Relaxed structures: Na2RbPS4

In Na2RbPS4, every Na atom was replaced by Li, K or Ag. Each began in the structure of Na2RbPS4, and the atoms and the lattice relaxed within its symmetry.

Na2RbPS4 (I-42m), relaxed in SOGGA (VASP):
{"group": "I-42m", "cell": {"a": 7.016, "c": 8.193}, "sites": [["Na", "4d", 0, 0.5, 0.25], ["P", "2b", 0, 0, 0.5], ["Rb", "2a", 0, 0, 0], ["S", "8i", 0.1714, 0.1714, 0.3604]]}

Li2RbPS4 (I-42m), relaxed in PBEsol (our DFT code):
{"group": "I-42m", "cell": {"a": 6.536, "c": 8.184}, "sites": [["Li", "4d", 0, 0.5, 0.25], ["P", "2b", 0, 0, 0.5], ["Rb", "2a", 0, 0, 0], ["S", "8i", 0.1819, 0.1819, 0.3555]]}

Li2RbPS4 (I-42m), relaxed in SOGGA (VASP):
{"group": "I-42m", "cell": {"a": 6.519, "c": 8.124}, "sites": [["Li", "4d", 0, 0.5, 0.25], ["P", "2b", 0, 0, 0.5], ["Rb", "2a", 0, 0, 0], ["S", "8i", 0.182, 0.182, 0.3552]]}

Li2RbPS4 (I-42m), relaxed in r2SCAN+SOC (our DFT code):
{"group": "I-42m", "cell": {"a": 6.59, "c": 8.309}, "sites": [["Li", "4d", 0, 0.5, 0.25], ["P", "2b", 0, 0, 0.5], ["Rb", "2a", 0, 0, 0], ["S", "8i", 0.1801, 0.1801, 0.3577]]}

K2RbPS4 (I-42m), unstable to distortion according to a learned potential, relaxed in PBEsol (our DFT code):
{"group": "I-42m", "cell": {"a": 7.727, "c": 8.178}, "sites": [["K", "4d", 0, 0.5, 0.25], ["P", "2b", 0, 0, 0.5], ["Rb", "2a", 0, 0, 0], ["S", "8i", 0.1555, 0.1555, 0.3585]]}

K2RbPS4 (I-42m), unstable to distortion according to a learned potential, relaxed in SOGGA (VASP):
{"group": "I-42m", "cell": {"a": 7.722, "c": 8.146}, "sites": [["K", "4d", 0, 0.5, 0.25], ["P", "2b", 0, 0, 0.5], ["Rb", "2a", 0, 0, 0], ["S", "8i", 0.1553, 0.1553, 0.3586]]}

K2RbPS4 (I-42m), unstable to distortion according to a learned potential, relaxed in r2SCAN+SOC (our DFT code):
{"group": "I-42m", "cell": {"a": 7.774, "c": 8.286}, "sites": [["K", "4d", 0, 0.5, 0.25], ["P", "2b", 0, 0, 0.5], ["Rb", "2a", 0, 0, 0], ["S", "8i", 0.1545, 0.1545, 0.3607]]}

Ag2RbPS4 (I-42m), relaxed in r2SCAN (our DFT code):
{"group": "I-42m", "cell": {"a": 6.674, "c": 8.383}, "sites": [["Ag", "4d", 0, 0.5, 0.25], ["P", "2b", 0, 0, 0.5], ["Rb", "2a", 0, 0, 0], ["S", "8i", 0.1794, 0.1794, 0.361]]}

Ag2RbPS4 (I-42m), relaxed in SOGGA (VASP):
{"group": "I-42m", "cell": {"a": 6.534, "c": 8.259}, "sites": [["Ag", "4d", 0, 0.5, 0.25], ["P", "2b", 0, 0, 0.5], ["Rb", "2a", 0, 0, 0], ["S", "8i", 0.1827, 0.1827, 0.3585]]}

Ag2RbPS4 (I-42m), relaxed in r2SCAN+SOC (our DFT code):
{"group": "I-42m", "cell": {"a": 6.672, "c": 8.384}, "sites": [["Ag", "4d", 0, 0.5, 0.25], ["P", "2b", 0, 0, 0.5], ["Rb", "2a", 0, 0, 0], ["S", "8i", 0.1795, 0.1795, 0.3609]]}

Ag2RbPS4 (I-42m), held on the lattice of Na2RbPS4, relaxed in r2SCAN (our DFT code):
{"group": "I-42m", "cell": {"a": 7.038, "c": 8.365}, "sites": [["Ag", "4d", 0, 0.5, 0.25], ["P", "2b", 0, 0, 0.5], ["Rb", "2a", 0, 0, 0], ["S", "8i", 0.1728, 0.1728, 0.3606]]}

Ag2RbPS4 (I-42m), held on the lattice of Na2RbPS4, relaxed in PBEsol (our DFT code):
{"group": "I-42m", "cell": {"a": 7.023, "c": 8.239}, "sites": [["Ag", "4d", 0, 0.5, 0.25], ["P", "2b", 0, 0, 0.5], ["Rb", "2a", 0, 0, 0], ["S", "8i", 0.1742, 0.1742, 0.3579]]}

Ag2RbPS4 (I-42m), held on the lattice of Na2RbPS4, relaxed in SOGGA (VASP):
{"group": "I-42m", "cell": {"a": 7.015, "c": 8.194}, "sites": [["Ag", "4d", 0, 0.5, 0.25], ["P", "2b", 0, 0, 0.5], ["Rb", "2a", 0, 0, 0], ["S", "8i", 0.1741, 0.1741, 0.3578]]}

Ag2RbPS4 (I-42m), held on the lattice of Na2RbPS4, relaxed in r2SCAN+SOC (our DFT code):
{"group": "I-42m", "cell": {"a": 7.038, "c": 8.364}, "sites": [["Ag", "4d", 0, 0.5, 0.25], ["P", "2b", 0, 0, 0.5], ["Rb", "2a", 0, 0, 0], ["S", "8i", 0.1728, 0.1728, 0.3605]]}
